Relaxed structures: Bi3SbSTe5

One point defect at a time was put into Bi3SbSTe5: Te vacancy (site 3 of 5); Te vacancy (site 5 of 5); Bi vacancy (site 2 of 3). The perfect cell has 30 atoms. Its lattice was held, and the atoms relaxed.

Bi3SbSTe5 (Cm), relaxed in rVV10 (our DFT code):
{"group": "Cm", "cell": {"a": 7.624, "b": 4.402, "c": 20.356, "beta": 97.17}, "sites": [["Bi", "2a", 0.1975, 0.5, 0.094], ["Bi", "2a", 0.2038, 0, 0.6088], ["Bi", "2a", 0.2941, 0, 0.8846], ["S", "2a", 0.1064, 0.5, 0.8212], ["Sb", "2a", 0.302, 0.5, 0.4041], ["Te", "2a", 0.0008, 0.5, 0.502], ["Te", "2a", 0.1064, 0, 0.319], ["Te", "2a", 0.3941, 0, 0.1823], ["Te", "2a", 0.3996, 0.5, 0.6962], ["Te", "2a", 0.4954, 0.5, 0.9878]]}

Bi3SbSTe5 (Cm), relaxed in r2SCAN+D3(BJ) (our DFT code):
{"group": "Cm", "cell": {"a": 7.455, "b": 4.304, "c": 20.543, "beta": 96.95}, "sites": [["Bi", "2a", 0.1968, 0.5, 0.092], ["Bi", "2a", 0.2025, 0, 0.6053], ["Bi", "2a", 0.2951, 0, 0.8874], ["S", "2a", 0.1081, 0.5, 0.8258], ["Sb", "2a", 0.3028, 0.5, 0.4064], ["Te", "2a", 0.0009, 0.5, 0.5017], ["Te", "2a", 0.1083, 0, 0.3238], ["Te", "2a", 0.3924, 0, 0.1781], ["Te", "2a", 0.3976, 0.5, 0.6909], ["Te", "2a", 0.4956, 0.5, 0.9886]]}

Bi3SbSTe5 (Cm), relaxed in LDA (CP2K):
{"group": "Cm", "cell": {"a": 7.425, "b": 4.287, "c": 19.659, "beta": 97.23}, "sites": [["Bi", "2a", 0.2067, 0.5, 0.1161], ["Bi", "2a", 0.2951, 0.5, 0.3895], ["Bi", "2a", 0.3031, 0, 0.9062], ["S", "2a", 0.3954, 0, 0.1829], ["Sb", "2a", 0.1977, 0, 0.5953], ["Te", "2a", 0.0054, 0, 0.0134], ["Te", "2a", 0.0985, 0, 0.3004], ["Te", "2a", 0.1055, 0.5, 0.816], ["Te", "2a", 0.394, 0.5, 0.6825], ["Te", "2a", 0.4986, 0, 0.4977]]}

A neutral Te vacancy (site 3 of 5) in Bi3SbSTe5 (Cm), 30-atom cell, relaxed in rVV10 (our DFT code):
29
Lattice="-6.6025 -3.812 0 0 -7.6239 0 2.2008 1.2707 20.197" pbc="T T T"
Te -4.396 -7.63 0.229
Te -0.003 -7.616 0.229
Te -2.204 -3.814 0.195
Bi -4.414 -10.158 2.308
Bi -2.201 -6.368 2.308
Bi 0.013 -2.534 2.301
S -2.197 -8.89 3.595
S -4.409 -5.087 3.63
S 0.005 -5.082 3.595
Te -4.419 -7.612 6.172
Te -2.181 -3.8 6.162
Te 0.002 -0.021 6.172
Bi -4.401 -10.162 7.907
Bi -2.198 -6.354 7.907
Bi 0 -2.542 8.001
Te -2.259 -8.861 10.122
Te 0 -5.15 10.122
Te -4.343 -5.049 10.121
Sb -4.497 -7.564 12.102
Sb -2.116 -3.763 12.073
Sb 0.004 -0.113 12.102
Te -4.407 -10.163 13.704
Te -2.202 -6.359 13.704
Te -4.425 -5.096 16.465
Te -0.001 -5.05 16.465
Te -2.173 -1.288 16.465
Bi -4.406 -7.624 18.243
Bi -0.002 -0.003 18.243
Bi -2.194 -3.808 18.258

A neutral Te vacancy (site 3 of 5) in Bi3SbSTe5 (Cm), 30-atom cell, relaxed in r2SCAN+D3(BJ) (our DFT code):
29
Lattice="-6.4565 -3.7277 0 0 -7.4554 0 2.1522 1.2426 20.3919" pbc="T T T"
Te -4.334 -7.478 0.203
Te -0.035 -7.47 0.203
Te -2.193 -3.751 0.165
Bi -4.352 -9.954 2.26
Bi -2.187 -6.248 2.26
Bi -0.018 -2.496 2.258
S -2.187 -8.709 3.518
S -4.359 -5.002 3.531
S -0.027 -4.995 3.518
Te -4.316 -7.459 6.33
Te -0.009 -0.008 6.33
Te -2.164 -3.735 6.352
Bi -2.16 -6.197 8.072
Bi -4.294 -2.5 8.072
Bi 0.089 -2.434 8.109
Te -4.293 -4.964 10.153
Te -2.207 -8.681 10.26
Te -0.013 -5.026 10.26
Sb -4.234 -7.442 12.101
Sb 0.047 -7.402 12.101
Sb -1.89 -3.576 12.337
Te -2.099 -6.172 13.759
Te -4.242 -2.459 13.759
Te -4.358 -5.001 16.697
Te -0.025 -4.965 16.705
Te -2.16 -1.267 16.705
Bi -4.341 -7.469 18.461
Bi -2.174 -3.74 18.459
Bi -0.03 -0.025 18.461

A neutral Te vacancy (site 3 of 5) in Bi3SbSTe5 (Cm), 30-atom cell, relaxed in LDA (CP2K):
29
Lattice="-6.4301 -3.7124 0 0 -7.4249 0 2.1434 1.2375 19.5029" pbc="T T T"
Te -2.146 -3.714 0.234
Te -4.284 -7.435 0.257
Te -0.007 -7.417 0.257
Bi 0.008 -2.471 2.249
Bi -4.298 -9.896 2.251
Bi -2.146 -6.199 2.251
S -4.29 -4.952 3.614
S -0.003 -4.95 3.566
S -2.145 -1.24 3.566
Te -4.304 -7.411 5.879
Te -2.124 -3.701 5.87
Te 0.004 -0.022 5.879
Bi -2.141 -6.186 7.591
Bi -4.285 -2.473 7.591
Bi 0.007 -2.471 7.685
Te -4.225 -4.914 9.745
Te -2.207 -8.625 9.752
Te 0 -5.023 9.752
Sb -4.373 -7.37 11.65
Sb -2.052 -3.659 11.634
Sb 0.004 -0.102 11.65
Te -4.291 -9.896 13.252
Te -2.143 -6.193 13.252
Te -4.303 -4.959 15.889
Te -0.003 -4.925 15.885
Te -2.123 -1.252 15.885
Bi -4.29 -7.429 17.635
Bi -0.005 -7.426 17.635
Bi -2.137 -3.709 17.652

A neutral Te vacancy (site 5 of 5) in Bi3SbSTe5 (Cm), 30-atom cell, relaxed in rVV10 (our DFT code):
29
Lattice="-6.6025 -3.812 0 0 -7.6239 0 2.2008 1.2707 20.197" pbc="T T T"
Te -4.405 -7.626 0.232
Te -0.005 -7.624 0.238
Te -2.203 -3.817 0.238
Bi -2.206 -6.356 2.321
Bi -4.399 -2.547 2.327
Bi -0.004 -2.536 2.327
S -4.412 -5.076 3.615
S 0.002 -5.082 3.626
S -2.2 -1.283 3.615
Te -4.375 -7.608 6.186
Te -2.224 -3.796 6.205
Te 0.002 -0.028 6.205
Bi -2.283 -6.401 7.972
Bi -4.316 -2.584 7.978
Bi 0.006 -2.446 7.978
Te -4.405 -5.074 10.049
Te -2.195 -1.278 10.049
Sb -4.701 -7.796 12.004
Sb 0.001 -7.259 11.998
Sb -1.884 -3.993 11.998
Te -2.246 -6.379 13.73
Te -4.353 -2.571 13.703
Te -0.001 -2.484 13.703
Te -4.402 -5.083 16.502
Te -0.006 -5.086 16.459
Te -2.201 -1.271 16.502
Bi -4.414 -7.631 18.284
Bi -0.005 -7.61 18.275
Bi -2.191 -3.823 18.275

A neutral Te vacancy (site 5 of 5) in Bi3SbSTe5 (Cm), 30-atom cell, relaxed in r2SCAN+D3(BJ) (our DFT code):
29
Lattice="-6.4565 -3.7277 0 0 -7.4554 0 2.1522 1.2426 20.3919" pbc="T T T"
Te -4.345 -7.479 0.221
Te -0.046 -7.478 0.233
Te -2.195 -3.756 0.233
Bi -2.181 -6.229 2.292
Bi -4.334 -2.512 2.296
Bi -0.038 -2.497 2.296
S -4.347 -4.982 3.543
S -2.183 -1.274 3.543
S -0.039 -4.993 3.571
Te -4.234 -7.415 6.32
Te -2.176 -3.696 6.35
Te 0.016 -0.037 6.35
Bi -2.227 -6.256 8.093
Bi -4.177 -2.506 8.11
Bi 0.045 -2.364 8.11
Te -4.298 -4.922 10.122
Te -2.107 -1.262 10.122
Sb -0.001 -6.877 11.99
Sb -1.652 -4.018 11.99
Sb -4.381 -7.5 12.249
Te -4.328 -9.928 13.756
Te -2.186 -6.233 13.794
Te -0.001 -2.512 13.756
Te -0.041 -4.994 16.748
Te -4.348 -4.992 16.755
Te -2.193 -1.27 16.755
Bi -4.343 -7.478 18.511
Bi -0.044 -7.463 18.512
Bi -2.181 -3.761 18.512

A neutral Te vacancy (site 5 of 5) in Bi3SbSTe5 (Cm), 30-atom cell, relaxed in LDA (CP2K):
29
Lattice="-6.4301 -3.7124 0 0 -7.4249 0 2.1434 1.2375 19.5029" pbc="T T T"
Te -4.289 -7.426 0.246
Te -0.001 -7.421 0.255
Te -2.141 -3.715 0.255
Bi -2.148 -6.19 2.25
Bi -4.282 -2.479 2.264
Bi -0.001 -2.469 2.264
S -4.298 -4.939 3.584
S 0.009 -4.945 3.583
S -2.139 -1.253 3.584
Te -4.257 -7.407 5.905
Te -2.173 -3.692 5.93
Te 0.003 -0.035 5.93
Bi -2.196 -6.218 7.666
Bi -4.235 -2.5 7.674
Bi 0.004 -2.418 7.674
Te -4.29 -4.942 9.716
Te -2.138 -1.244 9.716
Sb -4.535 -7.568 11.55
Sb 0.002 -7.162 11.581
Sb -1.915 -3.842 11.581
Te -2.193 -6.216 13.293
Te -4.226 -2.51 13.259
Te 0 -2.404 13.259
Te -0.009 -4.955 15.831
Te -2.14 -8.658 15.897
Te -4.282 -4.95 15.897
Bi -0.002 -7.409 17.638
Bi -2.131 -3.723 17.638
Bi -4.298 -7.432 17.656

A neutral Bi vacancy (site 2 of 3) in Bi3SbSTe5 (Cm), 30-atom cell, spin-polarized, relaxed in rVV10 (our DFT code):
29
Lattice="-6.6025 -3.812 0 0 -7.6239 0 2.2008 1.2707 20.197" pbc="T T T"
Te -4.417 -7.631 0.301
Te -2.215 -3.82 0.28
Te -0.014 -0.01 0.301
Bi -4.412 -10.163 2.406
Bi -2.204 -6.363 2.406
Bi 0.005 -2.539 2.383
S -2.224 -8.875 3.693
S -4.418 -5.092 3.711
S 0.005 -5.112 3.693
Te -2.073 -3.738 6.113
Te -4.586 -7.513 6.228
Te 0.004 -0.216 6.228
Bi -2.193 -6.331 7.689
Bi -4.378 -2.545 7.689
Te -4.406 -5.085 10.074
Te 0.006 -5.032 10.053
Te -2.154 -1.291 10.053
Sb -4.344 -7.641 11.921
Sb 0.014 -7.566 11.921
Sb -2.215 -3.82 11.925
Te -4.394 -10.156 13.711
Te -2.189 -6.351 13.711
Te 0.027 -2.526 13.69
Te -2.211 -8.897 16.53
Te -4.416 -5.091 16.534
Te -0.007 -5.09 16.53
Bi -4.413 -7.62 18.322
Bi -2.202 -3.813 18.34
Bi -0.002 -0.012 18.322

A neutral Bi vacancy (site 2 of 3) in Bi3SbSTe5 (Cm), 30-atom cell, spin-polarized, relaxed in r2SCAN+D3(BJ) (our DFT code):
29
Lattice="-6.4565 -3.7277 0 0 -7.4554 0 2.1522 1.2426 20.3919" pbc="T T T"
Te -4.312 -7.465 0.288
Te -0.012 -7.457 0.288
Te -2.168 -3.737 0.277
Bi -0.004 -2.488 2.343
Bi -4.313 -9.942 2.366
Bi -2.158 -6.22 2.366
S -2.159 -8.697 3.619
S -4.324 -4.982 3.627
S -0.003 -4.977 3.619
Te -4.417 -7.377 6.322
Te -2.038 -3.662 6.268
Te 0.012 -0.137 6.322
Bi -2.138 -6.192 7.784
Bi -4.279 -2.483 7.784
Te -4.317 -4.978 10.212
Te 0.006 -4.935 10.205
Te -2.119 -1.255 10.205
Sb -4.264 -7.468 12.019
Sb 0.01 -7.414 12.019
Sb -2.171 -3.739 12.018
Te 0.014 -2.477 13.749
Te -4.3 -9.933 13.77
Te -2.144 -6.212 13.77
Te -4.315 -4.976 16.796
Te -0.01 -4.976 16.799
Te -2.162 -1.248 16.799
Bi -4.315 -7.456 18.555
Bi -2.16 -3.732 18.567
Bi -0.005 -0.009 18.555

A neutral Bi vacancy (site 2 of 3) in Bi3SbSTe5 (Cm), 30-atom cell, spin-polarized, relaxed in LDA (CP2K):
29
Lattice="-6.4301 -3.7124 0 0 -7.4249 0 2.1434 1.2375 19.5029" pbc="T T T"
Te -4.302 -7.432 0.311
Te -2.158 -3.721 0.3
Te -0.014 -0.009 0.311
Bi -4.294 -9.9 2.335
Bi -2.147 -6.193 2.335
Bi -0.002 -2.476 2.329
S -2.173 -8.647 3.655
S -0.002 -4.983 3.655
S -4.287 -4.95 3.687
Te -2.053 -3.66 5.801
Te -4.445 -7.338 5.921
Te -0.004 -0.18 5.921
Bi -2.145 -6.173 7.392
Bi -4.275 -2.483 7.392
Te -4.285 -4.949 9.719
Te 0.01 -4.9 9.693
Te -2.095 -1.254 9.693
Sb -4.228 -7.441 11.503
Sb 0.015 -7.366 11.503
Sb -2.149 -3.715 11.515
Te 0.034 -2.455 13.242
Te -4.276 -9.889 13.268
Te -2.128 -6.183 13.268
Te -2.154 -8.663 15.927
Te -4.3 -4.958 15.934
Te -0.005 -4.959 15.927
Bi -4.293 -7.422 17.699
Bi -2.147 -3.715 17.721
Bi -0.001 -0.007 17.699
